Relaxed structures: Sr2Zn7Al

One point defect at a time was put into Sr2Zn7Al: Zn vacancy (site 4 of 5); Al interstitial. The perfect cell has 30 atoms. Its lattice was held, and the atoms relaxed.

Sr2Zn7Al (P-4m2), relaxed in r2SCAN:
{"group": "P-4m2", "cell": {"a": 4.345, "c": 10.654}, "sites": [["Al", "1d", 0, 0, 0.5], ["Sr", "2g", 0, 0.5, 0.2464], ["Zn", "1a", 0, 0, 0], ["Zn", "1b", 0.5, 0.5, 0], ["Zn", "1c", 0.5, 0.5, 0.5], ["Zn", "2g", 0, 0.5, 0.6331], ["Zn", "2g", 0, 0.5, 0.875]]}

Sr2Zn7Al (P-4m2), relaxed in r2SCAN+rVV10:
{"group": "P-4m2", "cell": {"a": 4.322, "c": 10.605}, "sites": [["Al", "1d", 0, 0, 0.5], ["Sr", "2g", 0, 0.5, 0.2461], ["Zn", "1a", 0, 0, 0], ["Zn", "1b", 0.5, 0.5, 0], ["Zn", "1c", 0.5, 0.5, 0.5], ["Zn", "2g", 0, 0.5, 0.6337], ["Zn", "2g", 0, 0.5, 0.8749]]}

A neutral Zn vacancy (site 4 of 5) in Sr2Zn7Al (P-4m2), 30-atom cell, relaxed in r2SCAN:
29
Lattice="4.3455 -4.3455 0 -4.3454 -8.6909 0 0 0 -10.654" pbc="T T T"
Zn 0.03 -8.486 -10.63
Zn -1.965 -6.491 -10.63
Zn 1.965 -2.2 -10.63
Zn -0.03 -0.205 -10.63
Zn -2.173 -8.691 -9.323
Zn 2.145 -4.368 -9.305
Zn -2.145 -4.323 -9.305
Sr 0 -10.864 -8.112
Sr 0.028 -6.5 -7.963
Sr -0.028 -2.191 -7.963
Zn -2.173 -8.691 -6.735
Zn 2.149 -8.702 -6.721
Zn 2.197 -4.335 -6.721
Al 0.017 -12.815 -5.313
Zn -1.99 -10.861 -5.328
Al -0.017 -8.912 -5.313
Zn -2.356 -6.521 -5.328
Zn 2.173 -6.518 -5.337
Al 0 -4.345 -5.316
Zn -0.072 -6.619 -4.044
Zn 0.072 -2.072 -4.044
Sr 2.117 -8.754 -2.665
Sr 2.228 -4.282 -2.665
Sr -2.173 -8.691 -2.569
Zn 0.064 -6.453 -1.496
Zn -0.064 -2.238 -1.496
Zn 0 -10.864 -0.885
Zn 2.173 -6.518 -0.053
Zn 0 -4.345 -0.051

A neutral Zn vacancy (site 4 of 5) in Sr2Zn7Al (P-4m2), 30-atom cell, relaxed in PBEsol (doubtful: it relaxed to a cell whose proportions differ from the given one's by over 8%):
29
Lattice="4.2915 -4.2915 0 -4.2923 -8.5837 0 0 0 -10.644" pbc="T T T"
Zn 0.05 -8.386 -10.625
Zn -1.945 -6.39 -10.625
Zn 1.944 -2.194 -10.625
Zn -0.05 -0.198 -10.625
Zn -2.146 -8.584 -9.326
Zn -2.114 -4.265 -9.257
Zn 2.113 -4.319 -9.257
Sr -0.001 -10.729 -8.111
Sr 0.024 -6.423 -7.948
Sr -0.024 -2.16 -7.948
Zn -2.146 -8.584 -6.772
Zn 2.113 -8.594 -6.717
Zn 2.178 -4.281 -6.717
Al 0.031 -12.631 -5.289
Zn -2.003 -10.716 -5.324
Al -0.032 -8.828 -5.289
Zn -2.29 -6.452 -5.324
Zn 2.145 -6.437 -5.325
Al 0 -4.292 -5.304
Zn -0.06 -6.546 -4.023
Zn 0.059 -2.038 -4.023
Sr 2.093 -8.651 -2.674
Sr 2.197 -4.224 -2.674
Sr -2.146 -8.584 -2.551
Zn 0.071 -6.371 -1.512
Zn -0.071 -2.212 -1.512
Zn -0.001 -10.729 -0.956
Zn 2.145 -6.437 -0.04
Zn 0 -4.292 -0.043

A neutral Zn vacancy (site 4 of 5) in Sr2Zn7Al (P-4m2), 30-atom cell, relaxed in r2SCAN+rVV10:
29
Lattice="4.3224 -4.3224 0 -4.3224 -8.6449 0 0 0 -10.6049" pbc="T T T"
Zn 0.035 -8.442 -10.583
Zn -1.956 -6.452 -10.582
Zn 1.956 -2.193 -10.582
Zn -0.035 -0.202 -10.583
Zn -2.161 -8.645 -9.286
Zn -2.132 -4.299 -9.256
Zn 2.132 -4.346 -9.256
Sr 0 -10.806 -8.08
Sr 0.026 -6.467 -7.927
Sr -0.026 -2.178 -7.927
Zn 2.135 -8.655 -6.692
Zn -2.161 -8.645 -6.716
Zn 2.187 -4.312 -6.692
Al 0.021 -12.739 -5.283
Zn -1.991 -10.801 -5.304
Al -0.021 -8.874 -5.283
Zn -2.332 -6.489 -5.304
Zn 2.161 -6.484 -5.309
Al 0 -4.322 -5.289
Zn -0.067 -6.586 -4.02
Zn 0.067 -2.059 -4.02
Sr 2.105 -8.711 -2.652
Sr 2.217 -4.256 -2.652
Sr -2.161 -8.645 -2.551
Zn 0.067 -6.417 -1.49
Zn -0.067 -2.228 -1.49
Zn 0 -10.806 -0.898
Zn 2.161 -6.484 -0.049
Zn 0 -4.322 -0.048

A neutral Al interstitial in Sr2Zn7Al (P-4m2), 30-atom cell, relaxed in r2SCAN:
31
Lattice="4.3455 -4.3455 0 -4.3454 -8.6909 0 0 0 -10.654" pbc="T T T"
Zn -4.274 -8.741 -10.636
Zn 2.24 -2.253 -10.64
Zn -2.015 -4.331 -9.514
Zn -2.058 -8.779 -9.317
Zn 2.299 -4.312 -9.192
Sr 0.247 -10.869 -8.284
Sr 0.017 -2.18 -8.181
Sr 0.135 -6.501 -8.043
Zn -2.048 -4.362 -6.941
Zn -1.975 -8.815 -6.748
Zn 2.292 -4.277 -6.652
Zn -0.76 -10.779 -5.486
Zn 1.304 -2.228 -5.462
Zn 2.246 -6.566 -5.378
Al -2.089 -6.537 -5.389
Al -4.16 -8.706 -5.282
Al 0.305 -8.559 -5.34
Al -0.058 -4.356 -5.334
Zn 0.103 -6.471 -3.894
Zn -0.232 -2.135 -3.663
Zn 0.495 -10.94 -3.496
Sr 2.239 -4.216 -2.695
Sr -1.952 -8.849 -2.617
Sr -2.047 -4.333 -2.483
Zn 0.166 -6.471 -1.436
Zn 0.057 -2.192 -1.237
Zn 0.174 -10.849 -1.085
Zn 0.072 -8.542 -0.011
Zn -1.885 -6.634 -0.025
Zn 2.216 -6.366 -0.012
Zn 0.254 -4.399 -0.014

A neutral Al interstitial in Sr2Zn7Al (P-4m2), 30-atom cell, relaxed in PBEsol (doubtful: it relaxed to a cell whose proportions differ from the given one's by over 8%):
31
Lattice="4.2915 -4.2915 0 -4.2923 -8.5837 0 0 0 -10.644" pbc="T T T"
Zn -4.2 -8.652 -10.627
Zn 2.195 -2.205 -10.635
Zn -1.994 -4.276 -9.485
Zn -2.028 -8.672 -9.273
Zn 2.278 -4.251 -9.185
Sr 0.249 -10.741 -8.309
Sr 0.024 -2.153 -8.152
Sr 0.129 -6.415 -8.045
Zn -2.032 -4.299 -6.945
Zn -1.955 -8.71 -6.745
Zn 2.265 -4.22 -6.679
Zn -0.676 -10.633 -5.545
Al -2.056 -6.458 -5.386
Zn 2.201 -6.452 -5.385
Zn 1.338 -2.216 -5.43
Al -4.134 -8.632 -5.263
Al 0.295 -8.403 -5.318
Al -0.058 -4.315 -5.329
Zn 0.097 -6.373 -3.85
Zn -0.244 -2.133 -3.669
Zn 0.466 -10.812 -3.491
Sr 2.212 -4.166 -2.676
Sr -1.934 -8.743 -2.617
Sr -2.037 -4.286 -2.471
Zn 0.161 -6.389 -1.427
Zn 0.05 -2.17 -1.269
Zn 0.16 -10.724 -1.095
Zn 0.065 -8.446 -0.007
Zn -1.872 -6.554 -0.018
Zn 2.198 -6.295 -0.003
Zn 0.242 -4.332 -0.008

A neutral Al interstitial in Sr2Zn7Al (P-4m2), 30-atom cell, relaxed in r2SCAN+rVV10:
31
Lattice="4.3224 -4.3224 0 -4.3224 -8.6449 0 0 0 -10.6049" pbc="T T T"
Zn -4.252 -8.692 -10.588
Zn 2.232 -2.24 -10.591
Zn -2.004 -4.307 -9.473
Zn -2.048 -8.734 -9.271
Zn 2.289 -4.286 -9.145
Sr 0.249 -10.812 -8.247
Sr 0.018 -2.168 -8.144
Sr 0.135 -6.468 -8.009
Zn -2.037 -4.336 -6.918
Zn -1.966 -8.77 -6.721
Zn 2.279 -4.252 -6.624
Zn -0.763 -10.722 -5.472
Al -2.072 -6.503 -5.366
Zn 2.239 -6.526 -5.358
Zn 1.289 -2.219 -5.434
Al -4.141 -8.66 -5.253
Al 0.306 -8.514 -5.311
Al -0.06 -4.341 -5.309
Zn 0.11 -6.439 -3.869
Zn -0.235 -2.124 -3.637
Zn 0.488 -10.876 -3.485
Sr 2.228 -4.189 -2.68
Sr -1.946 -8.802 -2.603
Sr -2.036 -4.312 -2.466
Zn 0.166 -6.439 -1.427
Zn 0.059 -2.181 -1.227
Zn 0.174 -10.791 -1.085
Zn 0.07 -8.501 -0.01
Zn -1.877 -6.6 -0.025
Zn 2.206 -6.329 -0.011
Zn 0.255 -4.376 -0.012
